Relaxed structures: CsNpAgS3

Biaxial strain was applied to CsNpAgS3 in the (001) plane. Positive strain is tensile. The atoms and the rest of the lattice relaxed, so that the only stress is the imposed one.

CsNpAgS3 (Cmcm), +1.2% biaxial strain in the (001) plane, spin-polarized, relaxed in PBEsol:
{"group": "Cmcm", "cell": {"a": 4.1, "b": 15.274, "c": 10.225}, "sites": [["Ag", "4c", 0, 0.4583, 0.25], ["Cs", "4c", 0, 0.2597, 0.75], ["Np", "4a", 0, 0, 0], ["S", "4c", 0, 0.0545, 0.25], ["S", "8f", 0, 0.3874, 0.036]]}

CsNpAgS3 (Cmcm), +2.4% biaxial strain in the (001) plane, spin-polarized, relaxed in PBEsol:
{"group": "Cmcm", "cell": {"a": 4.149, "b": 15.455, "c": 10.199}, "sites": [["Ag", "4c", 0, 0.4599, 0.75], ["Cs", "4c", 0, 0.26, 0.25], ["Np", "4a", 0, 0, 0], ["S", "4c", 0, 0.0542, 0.75], ["S", "8f", 0, 0.3894, 0.5357]]}

CsNpAgS3 (Cmcm), +3.6% biaxial strain in the (001) plane, spin-polarized, relaxed in PBEsol:
{"group": "Cmcm", "cell": {"a": 4.197, "b": 15.636, "c": 10.174}, "sites": [["Ag", "4c", 0, 0.4613, 0.25], ["Cs", "4c", 0, 0.2605, 0.75], ["Np", "4a", 0, 0, 0], ["S", "4c", 0, 0.0537, 0.25], ["S", "8f", 0, 0.3914, 0.0354]]}

CsNpAgS3 (Cmcm), +3.6% biaxial strain in the (001) plane, other dimensions held, spin-polarized, relaxed in PBEsol:
{"group": "Cmcm", "cell": {"a": 4.197, "b": 15.636, "c": 10.253}, "sites": [["Ag", "4c", 0, 0.4607, 0.25], ["Cs", "4c", 0, 0.2612, 0.75], ["Np", "4a", 0, 0, 0], ["S", "4c", 0, 0.0528, 0.25], ["S", "8f", 0, 0.3916, 0.0359]]}
